Crystal record: Fe2CdSi (P4/mmm)

This crystal was modelled from Fe2AlSi (P4/mmm) by replacing Al by Cd.

PBEsol: plane-wave DFT (our DFT code), gave the structure
r2SCAN+SOC: meta-GGA DFT (VASP), at the PBEsol geometry
MACE-MPA-0: machine-learned potential, relaxed for itself
r2SCAN: meta-GGA DFT (VASP), relaxed for itself

Computing times, on virtual CPUs of a shared AMD EPYC server
Method | k-points | One run
PBEsol (our DFT code) | 13×13×7 | 28 s on 1 CPU
r2SCAN+SOC (VASP) | 13×13×7 | not given
r2SCAN (VASP) | 13×13×7 | not given
r2SCAN-L (VASP) | 13×13×7 | not given
RPA@PBEsol (VASP) | n/a | not given
MACE-MPA-0 | n/a | under 1 s on 1 CPU
PBEsol+DMFT (w2dynamics) | 24×24×10 | not given
One run is the wall time to compute the 4-atom cell from scratch, at fixed geometry with those k-points, plus any analysis of its bands, orbitals and charges, which differs between methods. The RPA's time for a cell covers about twenty starts of its program, on the primitive cell and several k-meshes, which count as one run. DMFT's k-points and times are for primitive cells, which can have fewer atoms, and one run covers its bands and all the iterations of its loop.

The density of states is a broadened average over interpolated bands, and can be 20% or more from the value at the Fermi level itself. Bulk Fe2CdSi was computed with parallel spins. At its relaxed geometry under PBEsol, the lower of two antiparallel starts ends within 15 meV per magnetic atom, so the true order is left open.

data_Fe2CdSi
_symmetry_space_group_name_H-M 'P4/mmm'
_symmetry_Int_Tables_number 123
_cell_length_a 2.776
_cell_length_b 2.776
_cell_length_c 6.53
_cell_angle_alpha 90
_cell_angle_beta 90
_cell_angle_gamma 90
loop_
_atom_site_label
_atom_site_fract_x
_atom_site_fract_y
_atom_site_fract_z
Cd1 0.5 0.5 0
Si1 0.5 0.5 0.5
Fe1 0 0 0.3036

Property | PBEsol | r2SCAN+SOC | MACE-MPA-0 | r2SCAN
Formation energy (eV/atom) | −0.095 | n/a | −0.012 | n/a
Spin moment per atom (μB) | 0.54 | 0.94 | n/a | 1.08
Volume per atom (Å³) | 12.58 | n/a | 13.77 | n/a
Bulk modulus (GPa) | 157 | n/a | 81 | n/a
Density of states at E_F (states/eV per atom) | 0.92 | 0.74 | n/a | 0.70
Shear modulus (GPa) | 80 | n/a | 49 | n/a

It has no band gap in PBEsol, and the states at the Fermi level are mainly Fe d. The hybrid HSE06 in our DFT code has no result, as it relaxes the crystal to another structure. Dynamical mean-field theory (PBEsol+DMFT in w2dynamics; U = 6.6 eV and J = 0.82 eV on Fe d) describes the paramagnet at 600 K. Such results depend on U and J. The paramagnet is a Fermi liquid. It has a mass enhancement of 1.9 and unscreened d moments of up to 0.8 μB.

At 0 K, PBEsol finds no imaginary vibration at the zone centre, though MACE-MPA-0 finds it unstable, with imaginary vibration in a supercell of 16 atoms (down to 38i cm⁻¹). The RPA's numerical error is about 5 meV per atom in a crystal with a clear gap and 15 in one without (40 in a magnetic metal), or at times three times that, so it doesn't resolve smaller differences. Its formation energies count from magnetic elements whose own energies can be 0.1 to 0.2 eV per atom off. In RPA@PBEsol (VASP), at the PBEsol geometry and so with some strain energy, this crystal's formation energy from the elements is 0.063 eV/atom.